Relaxed structures: TiCoPtAl

Biaxial strain was applied to TiCoPtAl in the (001) plane. Positive strain is tensile. Indices refer to the conventional cell of the ordered crystal (Pmmm). On the tetragonal axes of the simpler crystal in which Al and Ti aren't told apart, (001) is of the type {100}. The atoms and the rest of the lattice relaxed, so that the only stress is the imposed one.

TiCoPtAl (Pmmm), spin-polarized, relaxed in PBE (GPAW):
{"group": "Pmmm", "cell": {"a": 3.369, "b": 4.031, "c": 4.16}, "sites": [["Al", "1g", 0, 0.5, 0.5], ["Co", "1f", 0.5, 0.5, 0], ["Pt", "1d", 0.5, 0, 0.5], ["Ti", "1a", 0, 0, 0]]}

TiCoPtAl (Pmmm), -0.8% biaxial strain in the (001) plane, spin-polarized, relaxed in PBE (GPAW):
{"group": "Pmmm", "cell": {"a": 3.342, "b": 3.999, "c": 4.192}, "sites": [["Al", "1g", 0, 0.5, 0.5], ["Co", "1f", 0.5, 0.5, 0], ["Pt", "1d", 0.5, 0, 0.5], ["Ti", "1a", 0, 0, 0]]}

TiCoPtAl (Pmmm), -1.6% biaxial strain in the (001) plane, spin-polarized, relaxed in PBE (GPAW):
{"group": "Pmmm", "cell": {"a": 3.315, "b": 3.967, "c": 4.224}, "sites": [["Al", "1g", 0, 0.5, 0.5], ["Co", "1f", 0.5, 0.5, 0], ["Pt", "1d", 0.5, 0, 0.5], ["Ti", "1a", 0, 0, 0]]}

TiCoPtAl (Pmmm), -2.4% biaxial strain in the (001) plane, spin-polarized, relaxed in PBE (GPAW):
{"group": "Pmmm", "cell": {"a": 3.288, "b": 3.935, "c": 4.258}, "sites": [["Al", "1g", 0, 0.5, 0.5], ["Co", "1f", 0.5, 0.5, 0], ["Pt", "1d", 0.5, 0, 0.5], ["Ti", "1a", 0, 0, 0]]}

TiCoPtAl (Pmmm), -2.4% biaxial strain in the (001) plane, other dimensions held, spin-polarized, relaxed in PBE (GPAW):
{"group": "Pmmm", "cell": {"a": 3.288, "b": 3.935, "c": 4.16}, "sites": [["Al", "1g", 0, 0.5, 0.5], ["Co", "1f", 0.5, 0.5, 0], ["Pt", "1d", 0.5, 0, 0.5], ["Ti", "1a", 0, 0, 0]]}
